Relaxed structures: LaCrP2O8

One point defect at a time was put into LaCrP2O8: P vacancy; H interstitial. The perfect cell has 36 atoms. Its lattice was held, and the atoms relaxed.

LaCrP2O8 (P-3), spin-polarized, relaxed in HSE06:
{"group": "P-3", "cell": {"a": 4.95, "c": 6.864}, "sites": [["Cr", "1b", 0, 0, 0.5], ["La", "1a", 0, 0, 0], ["O", "2d", "1/3", "2/3", 0.973], ["O", "6g", 0.0945, 0.3365, 0.6844], ["P", "2d", "1/3", "2/3", 0.7505]]}

A neutral P vacancy in LaCrP2O8 (P-3), 36-atom cell, spin-polarized, relaxed in HSE06:
{"group": "R3", "cell": {"a": 8.574, "c": 20.591}, "sites": [["Cr", "9b", 0.0042, 0.3189, 0.1633], ["La", "9b", 0.0002, 0.269, 0.0001], ["O", "3a", 0, 0, 0.3416], ["O", "3a", 0, 0, 0.6799], ["O", "3a", 0, 0, 0.9996], ["O", "9b", 0.019, 0.672, 0.6538], ["O", "9b", 0.038, 0.1869, 0.4385], ["O", "9b", 0.0553, 0.1925, 0.777], ["O", "9b", 0.057, 0.1967, 0.1216], ["O", "9b", 0.1824, 0.8104, 0.5534], ["O", "9b", 0.184, 0.378, 0.2291], ["O", "9b", 0.1869, 0.8088, 0.8926], ["P", "3a", 0, 0, 0.4146], ["P", "3a", 0, 0, 0.7527], ["P", "9b", 0.004, 0.6674, 0.2466]]}

A neutral P vacancy in LaCrP2O8 (P-3), 36-atom cell, spin-polarized, relaxed in PBEsol:
{"group": "R3", "cell": {"a": 8.456, "c": 20.528}, "sites": [["Cr", "9b", 0.006, 0.3211, 0.8291], ["La", "9b", 0.0622, 0.3947, 0.3347], ["O", "3a", 0, 0, 0.0093], ["O", "3a", 0, 0, 0.3447], ["O", "3a", 0, 0, 0.6683], ["O", "9b", 0.0152, 0.6702, 0.3212], ["O", "9b", 0.0622, 0.1972, 0.1076], ["O", "9b", 0.0657, 0.1984, 0.4428], ["O", "9b", 0.0725, 0.2084, 0.7859], ["O", "9b", 0.1903, 0.3917, 0.8949], ["O", "9b", 0.1909, 0.8044, 0.2207], ["O", "9b", 0.1951, 0.8039, 0.5587], ["P", "3a", 0, 0, 0.0832], ["P", "3a", 0, 0, 0.4183], ["P", "9b", 0.0034, 0.6678, 0.913]]}

A neutral P vacancy in LaCrP2O8 (P-3), 36-atom cell, spin-polarized, relaxed in r2SCAN:
{"group": "R3", "cell": {"a": 8.468, "c": 20.71}, "sites": [["Cr", "9b", 0.0059, 0.321, 0.8294], ["La", "9b", 0.06, 0.3922, 0.3345], ["O", "3a", 0, 0, 0.0109], ["O", "3a", 0, 0, 0.3467], ["O", "3a", 0, 0, 0.6687], ["O", "9b", 0.0137, 0.6702, 0.3196], ["O", "9b", 0.0611, 0.1958, 0.1078], ["O", "9b", 0.0653, 0.1972, 0.4434], ["O", "9b", 0.0723, 0.2084, 0.7866], ["O", "9b", 0.1897, 0.8033, 0.2205], ["O", "9b", 0.1915, 0.3921, 0.8944], ["O", "9b", 0.1938, 0.8017, 0.5582], ["P", "3a", 0, 0, 0.0839], ["P", "3a", 0, 0, 0.4194], ["P", "9b", 0.0037, 0.668, 0.9124]]}

A neutral H interstitial in LaCrP2O8 (P-3), 36-atom cell, spin-polarized, relaxed in HSE06:
37
Lattice="4.9503 0 -6.8636 2.4751 4.2871 6.8636 2.4751 -4.2871 6.8636" pbc="T T T"
Cr 4.987 0.019 -3.446
O 5.399 -1.513 -2.153
O 3.488 0.393 -2.14
O 6.07 1.111 -1.791
La 5.048 -0.296 -0.026
O 2.783 -1.455 0.243
O 7.394 -1.238 0.197
H 3.535 2.087 0.157
P 7.452 -1.341 1.733
P 4.84 2.844 1.741
O 6.289 3.217 1.716
P 2.575 -1.388 1.77
O 7.099 -2.767 2.106
O 1.519 -0.344 2.074
O 6.429 -0.324 2.245
O 3.958 -1.058 2.314
O 4.517 1.506 2.36
Cr 4.979 0.031 3.523
O 8.444 0.293 4.64
O 2.913 2.88 4.646
O 3.514 -3.166 4.665
O 5.357 -1.431 4.749
O 3.525 0.43 4.772
O 6.038 1.072 4.78
P 4.94 -2.85 5.114
P 7.495 1.364 5.145
P 2.556 1.528 5.258
O 4.84 -2.891 6.669
O 7.592 1.331 6.681
O 2.828 1.684 6.76
La 2.596 -4.175 6.88
La 4.863 0.274 6.895
O 6.886 -1.641 7.085
O 3.939 -0.988 8.985
O 6.446 -0.29 9.08
O 4.577 1.514 9.077
Cr 4.971 0.026 10.287

A neutral H interstitial in LaCrP2O8 (P-3), 36-atom cell, spin-polarized, relaxed in PBEsol:
37
Lattice="4.8822 0 -6.8427 2.4411 4.2281 6.8427 2.4411 -4.2281 6.8427" pbc="T T T"
Cr 4.911 0.005 -3.433
O 5.401 -1.464 -2.155
O 3.408 0.28 -2.198
O 5.891 1.128 -1.942
La 5.002 -0.243 -0.002
H 3.568 2.096 0.094
O 2.602 -1.411 0.22
O 7.361 -1.326 0.17
P 7.373 -1.357 1.724
P 2.507 -1.367 1.77
P 4.8 2.839 1.762
O 6.28 3.157 1.863
O 6.925 -2.761 2.139
O 1.521 -0.252 2.136
O 3.943 -1.112 2.247
O 6.382 -0.264 2.166
O 4.388 1.467 2.286
Cr 4.91 0.03 3.484
O 3.441 -3.07 4.709
O 5.39 -1.415 4.699
O 8.308 0.242 4.689
O 5.907 1.132 4.749
O 2.933 2.847 4.685
O 3.432 0.357 4.778
P 4.915 -2.82 5.077
P 7.375 1.371 5.144
P 2.46 1.479 5.219
O 4.923 -2.855 6.653
O 7.427 1.38 6.695
O 2.589 1.575 6.76
La 2.569 -4.144 6.865
La 4.783 0.252 6.873
O 6.899 -1.5 7.044
O 3.945 -1.054 8.979
O 6.384 -0.211 9.083
O 4.418 1.485 9.06
Cr 4.9 0.03 10.288

A neutral H interstitial in LaCrP2O8 (P-3), 36-atom cell, spin-polarized, relaxed in r2SCAN:
37
Lattice="4.889 0 -6.9035 2.4445 4.234 6.9035 2.4445 -4.234 6.9035" pbc="T T T"
Cr 4.919 0.006 -3.455
O 3.409 0.316 -2.161
O 5.417 -1.487 -2.147
O 5.943 1.176 -1.876
La 5.003 -0.239 -0.026
H 3.514 2.072 0.132
O 7.322 -1.253 0.223
O 4.41 2.633 0.224
O 2.695 -1.407 0.26
P 2.535 -1.366 1.798
P 7.359 -1.339 1.769
P 4.791 2.807 1.769
O 6.26 3.105 1.792
O 6.915 -2.742 2.144
O 1.537 -0.269 2.132
O 3.948 -1.121 2.323
O 6.39 -0.252 2.258
O 4.373 1.473 2.355
Cr 4.916 0.031 3.532
O 3.442 -3.056 4.691
O 8.309 0.235 4.674
O 2.968 2.851 4.675
O 5.384 -1.414 4.75
O 3.441 0.363 4.786
O 5.929 1.138 4.779
P 4.89 -2.81 5.122
P 7.398 1.351 5.17
P 2.51 1.507 5.253
O 4.811 -2.825 6.689
O 7.459 1.301 6.714
O 2.728 1.626 6.776
La 2.563 -4.138 6.935
La 4.808 0.25 6.931
O 3.926 -1.058 9.066
O 6.399 -0.237 9.131
O 4.444 1.494 9.129
Cr 4.911 0.029 10.353
